Relaxed structures: C16H11BrO

Hydrostatic pressure was applied to C16H11BrO. The atoms and the lattice relaxed at each pressure.

C16H11BrO (P21/c), relaxed in r2SCAN+D3(BJ)-ATM (our DFT code):
{"group": "P2_1/c", "cell": {"a": 9.104, "b": 8.063, "c": 17.558, "beta": 110.6}, "sites": [["Br", "4e", 0.0289, 0.022, 0.855], ["C", "4e", 0.1278, 0.0992, 0.2317], ["C", "4e", 0.1979, 0, 0.309], ["C", "4e", 0.2124, 0.1586, 0.4607], ["C", "4e", 0.2153, 0.2451, 0.5282], ["C", "4e", 0.24, 0.5633, 0.1921], ["C", "4e", 0.2417, 0.648, 0.1251], ["C", "4e", 0.3462, 0.1538, 0.4368], ["C", "4e", 0.3469, 0.0733, 0.3658], ["C", "4e", 0.3521, 0.1692, 0.0762], ["C", "4e", 0.3748, 0.0251, 0.7407], ["C", "4e", 0.3784, 0.6523, 0.1038], ["C", "4e", 0.3807, 0.7364, 0.0349], ["C", "4e", 0.4828, 0.0675, 0.3453], ["C", "4e", 0.4844, 0.174, 0.0566], ["C", "4e", 0.486, 0.2388, 0.4867], ["C", "4e", 0.491, 0.524, 0.7776], ["H", "4e", 0.068, 0.2076, 0.2446], ["H", "4e", 0.1081, 0.0906, 0.4254], ["H", "4e", 0.1123, 0.2475, 0.5456], ["H", "4e", 0.1358, 0.5612, 0.2083], ["H", "4e", 0.139, 0.7149, 0.0869], ["H", "4e", 0.2167, 0.1436, 0.2085], ["H", "4e", 0.2761, 0.6994, 0.4966], ["H", "4e", 0.3527, 0.1007, 0.1293], ["H", "4e", 0.3709, 0.0954, 0.7926], ["H", "4e", 0.3911, 0.5975, 0.7413], ["H", "4e", 0.4091, 0.6116, 0.4062], ["O", "4e", 0.1339, 0.6188, 0.826]]}

C16H11BrO (P21/c), at 1 GPa, relaxed in r2SCAN+D3(BJ)-ATM (our DFT code):
{"group": "P2_1/c", "cell": {"a": 8.906, "b": 7.865, "c": 17.12, "beta": 110.77}, "sites": [["Br", "4e", 0.0363, 0.0263, 0.8568], ["C", "4e", 0.1275, 0.0947, 0.2316], ["C", "4e", 0.1993, 0.5075, 0.8106], ["C", "4e", 0.2116, 0.1549, 0.4652], ["C", "4e", 0.212, 0.247, 0.533], ["C", "4e", 0.2282, 0.5666, 0.1907], ["C", "4e", 0.2312, 0.654, 0.1223], ["C", "4e", 0.3483, 0.1526, 0.4409], ["C", "4e", 0.3496, 0.1603, 0.0811], ["C", "4e", 0.3506, 0.0688, 0.3687], ["C", "4e", 0.3639, 0.0283, 0.7396], ["C", "4e", 0.3706, 0.6557, 0.1006], ["C", "4e", 0.3742, 0.743, 0.0306], ["C", "4e", 0.4856, 0.1645, 0.0618], ["C", "4e", 0.4893, 0.0652, 0.3478], ["C", "4e", 0.4895, 0.2435, 0.4914], ["C", "4e", 0.4993, 0.5301, 0.7793], ["H", "4e", 0.069, 0.2072, 0.2455], ["H", "4e", 0.1065, 0.2482, 0.5507], ["H", "4e", 0.107, 0.081, 0.4301], ["H", "4e", 0.1223, 0.5672, 0.2075], ["H", "4e", 0.1276, 0.725, 0.0835], ["H", "4e", 0.2181, 0.1388, 0.2075], ["H", "4e", 0.2685, 0.6887, 0.4917], ["H", "4e", 0.3484, 0.0864, 0.134], ["H", "4e", 0.3586, 0.1012, 0.7923], ["H", "4e", 0.3988, 0.6089, 0.743], ["H", "4e", 0.4068, 0.5976, 0.4006], ["O", "4e", 0.1343, 0.6296, 0.828]]}

C16H11BrO (P21/c), at 2 GPa, relaxed in HSE06+D3 (VASP):
{"group": "P2_1/c", "cell": {"a": 8.808, "b": 7.792, "c": 16.903, "beta": 110.88}, "sites": [["Br", "4e", 0.0384, 0.0267, 0.8577], ["C", "4e", 0.1266, 0.0925, 0.2308], ["C", "4e", 0.1989, 0.5096, 0.8108], ["C", "4e", 0.2089, 0.2485, 0.5345], ["C", "4e", 0.21, 0.1537, 0.4669], ["C", "4e", 0.2248, 0.5687, 0.1903], ["C", "4e", 0.2283, 0.6576, 0.1218], ["C", "4e", 0.347, 0.1553, 0.0825], ["C", "4e", 0.3482, 0.1531, 0.4423], ["C", "4e", 0.3513, 0.0674, 0.37], ["C", "4e", 0.3608, 0.0296, 0.7392], ["C", "4e", 0.3686, 0.6576, 0.0994], ["C", "4e", 0.3727, 0.7459, 0.029], ["C", "4e", 0.4846, 0.1598, 0.0635], ["C", "4e", 0.4896, 0.2461, 0.4929], ["C", "4e", 0.4911, 0.0646, 0.3489], ["C", "4e", 0.4982, 0.0327, 0.72], ["H", "4e", 0.0696, 0.2074, 0.245], ["H", "4e", 0.1024, 0.2488, 0.5524], ["H", "4e", 0.1057, 0.0762, 0.4323], ["H", "4e", 0.1183, 0.5708, 0.2077], ["H", "4e", 0.1245, 0.7314, 0.083], ["H", "4e", 0.2194, 0.1349, 0.2068], ["H", "4e", 0.266, 0.6847, 0.4896], ["H", "4e", 0.345, 0.0784, 0.1351], ["H", "4e", 0.3546, 0.1042, 0.792], ["H", "4e", 0.4013, 0.6144, 0.7439], ["H", "4e", 0.4071, 0.5913, 0.3985], ["O", "4e", 0.1334, 0.6335, 0.8283]]}

C16H11BrO (P21/c), at 2 GPa, relaxed in r2SCAN+D3(BJ) (our DFT code):
{"group": "P2_1/c", "cell": {"a": 8.778, "b": 7.681, "c": 16.855, "beta": 110.75}, "sites": [["Br", "4e", 0.0408, 0.0299, 0.8575], ["C", "4e", 0.1279, 0.0916, 0.2316], ["C", "4e", 0.1992, 0.5118, 0.812], ["C", "4e", 0.2093, 0.25, 0.5363], ["C", "4e", 0.2105, 0.1533, 0.4685], ["C", "4e", 0.2212, 0.5679, 0.1897], ["C", "4e", 0.2249, 0.6571, 0.1204], ["C", "4e", 0.3478, 0.1529, 0.0843], ["C", "4e", 0.3492, 0.152, 0.4438], ["C", "4e", 0.3523, 0.0661, 0.3707], ["C", "4e", 0.3576, 0.0313, 0.739], ["C", "4e", 0.3661, 0.6576, 0.0984], ["C", "4e", 0.3703, 0.7467, 0.0275], ["C", "4e", 0.4863, 0.158, 0.0654], ["C", "4e", 0.4915, 0.2464, 0.4947], ["C", "4e", 0.4927, 0.0637, 0.3494], ["C", "4e", 0.4962, 0.0347, 0.7197], ["H", "4e", 0.0706, 0.2084, 0.2457], ["H", "4e", 0.102, 0.2488, 0.054], ["H", "4e", 0.1057, 0.0755, 0.4334], ["H", "4e", 0.1139, 0.5699, 0.2069], ["H", "4e", 0.1206, 0.7306, 0.081], ["H", "4e", 0.2199, 0.1347, 0.2068], ["H", "4e", 0.2633, 0.6831, 0.488], ["H", "4e", 0.3453, 0.0743, 0.1369], ["H", "4e", 0.3512, 0.1065, 0.792], ["H", "4e", 0.4029, 0.6172, 0.744], ["H", "4e", 0.4051, 0.5885, 0.3967], ["O", "4e", 0.1316, 0.6346, 0.8304]]}

C16H11BrO (P21/c), at 2 GPa, relaxed in r2SCAN+D3(BJ)-ATM (our DFT code):
{"group": "P2_1/c", "cell": {"a": 8.788, "b": 7.735, "c": 16.849, "beta": 110.85}, "sites": [["Br", "4e", 0.0411, 0.03, 0.858], ["C", "4e", 0.1275, 0.0905, 0.2316], ["C", "4e", 0.1995, 0.513, 0.8118], ["C", "4e", 0.2095, 0.2485, 0.536], ["C", "4e", 0.2108, 0.1521, 0.4682], ["C", "4e", 0.2222, 0.5676, 0.1902], ["C", "4e", 0.2259, 0.6572, 0.1212], ["C", "4e", 0.3475, 0.154, 0.0837], ["C", "4e", 0.3491, 0.1513, 0.4434], ["C", "4e", 0.3523, 0.0653, 0.3706], ["C", "4e", 0.3582, 0.0318, 0.7392], ["C", "4e", 0.3668, 0.6573, 0.0989], ["C", "4e", 0.3711, 0.7468, 0.0283], ["C", "4e", 0.4857, 0.1583, 0.0646], ["C", "4e", 0.491, 0.2462, 0.494], ["C", "4e", 0.4924, 0.0629, 0.3492], ["C", "4e", 0.4966, 0.0352, 0.7198], ["H", "4e", 0.0702, 0.2062, 0.2459], ["H", "4e", 0.1027, 0.2491, 0.5539], ["H", "4e", 0.1063, 0.0741, 0.4333], ["H", "4e", 0.1153, 0.5699, 0.2075], ["H", "4e", 0.1219, 0.7312, 0.0821], ["H", "4e", 0.2192, 0.1337, 0.2067], ["H", "4e", 0.2645, 0.6823, 0.4891], ["H", "4e", 0.3452, 0.0758, 0.1363], ["H", "4e", 0.3518, 0.107, 0.7921], ["H", "4e", 0.4028, 0.6177, 0.7441], ["H", "4e", 0.4061, 0.5883, 0.3978], ["O", "4e", 0.1331, 0.636, 0.83]]}

C16H11BrO (P21/c), at 3 GPa, relaxed in rVV10 (VASP):
{"group": "P2_1/c", "cell": {"a": 8.72, "b": 7.554, "c": 16.739, "beta": 110.71}, "sites": [["Br", "4e", 0.0468, 0.033, 0.8592], ["C", "4e", 0.1271, 0.0904, 0.2316], ["C", "4e", 0.1981, 0.5134, 0.8131], ["C", "4e", 0.206, 0.2469, 0.0397], ["C", "4e", 0.2087, 0.1526, 0.4716], ["C", "4e", 0.2159, 0.5715, 0.189], ["C", "4e", 0.2205, 0.6624, 0.1189], ["C", "4e", 0.3455, 0.1463, 0.0878], ["C", "4e", 0.3491, 0.1521, 0.4466], ["C", "4e", 0.3524, 0.0325, 0.7383], ["C", "4e", 0.3527, 0.065, 0.3725], ["C", "4e", 0.3632, 0.6607, 0.0964], ["C", "4e", 0.3676, 0.749, 0.5245], ["C", "4e", 0.4865, 0.1523, 0.0692], ["C", "4e", 0.4924, 0.2497, 0.4979], ["C", "4e", 0.4927, 0.0377, 0.7187], ["C", "4e", 0.4947, 0.0638, 0.3507], ["H", "4e", 0.0691, 0.2108, 0.245], ["H", "4e", 0.0969, 0.2455, 0.0573], ["H", "4e", 0.1037, 0.0709, 0.4368], ["H", "4e", 0.1078, 0.5755, 0.2067], ["H", "4e", 0.1158, 0.7387, 0.079], ["H", "4e", 0.22, 0.1328, 0.2059], ["H", "4e", 0.2594, 0.6773, 0.4844], ["H", "4e", 0.342, 0.0642, 0.1402], ["H", "4e", 0.3444, 0.1101, 0.7915], ["H", "4e", 0.4039, 0.5808, 0.3924], ["H", "4e", 0.4064, 0.6243, 0.7453], ["O", "4e", 0.1265, 0.6366, 0.8333]]}

C16H11BrO (P21/c), at 3 GPa, relaxed in r2SCAN+D3(BJ)-ATM (our DFT code):
{"group": "P2_1/c", "cell": {"a": 8.679, "b": 7.619, "c": 16.697, "beta": 110.91}, "sites": [["Br", "4e", 0.0467, 0.0349, 0.8571], ["C", "4e", 0.1265, 0.0858, 0.2322], ["C", "4e", 0.1975, 0.5168, 0.8138], ["C", "4e", 0.2065, 0.2488, 0.5393], ["C", "4e", 0.2088, 0.1492, 0.4717], ["C", "4e", 0.2188, 0.5719, 0.1894], ["C", "4e", 0.2234, 0.663, 0.12], ["C", "4e", 0.3448, 0.1493, 0.0864], ["C", "4e", 0.3483, 0.1501, 0.4463], ["C", "4e", 0.3519, 0.0629, 0.3728], ["C", "4e", 0.3547, 0.0324, 0.7379], ["C", "4e", 0.3655, 0.6608, 0.0974], ["C", "4e", 0.3701, 0.7487, 0.5262], ["C", "4e", 0.4848, 0.1534, 0.0673], ["C", "4e", 0.4908, 0.2486, 0.4966], ["C", "4e", 0.4932, 0.0627, 0.3508], ["C", "4e", 0.4943, 0.0381, 0.7182], ["H", "4e", 0.0707, 0.2054, 0.246], ["H", "4e", 0.0984, 0.2486, 0.5575], ["H", "4e", 0.1042, 0.0679, 0.4372], ["H", "4e", 0.1111, 0.5765, 0.2072], ["H", "4e", 0.1192, 0.74, 0.081], ["H", "4e", 0.2197, 0.1265, 0.2069], ["H", "4e", 0.2629, 0.6755, 0.4871], ["H", "4e", 0.3416, 0.0676, 0.1385], ["H", "4e", 0.347, 0.1099, 0.7907], ["H", "4e", 0.4053, 0.6243, 0.7463], ["H", "4e", 0.4065, 0.5804, 0.3953], ["O", "4e", 0.1278, 0.6385, 0.8332]]}
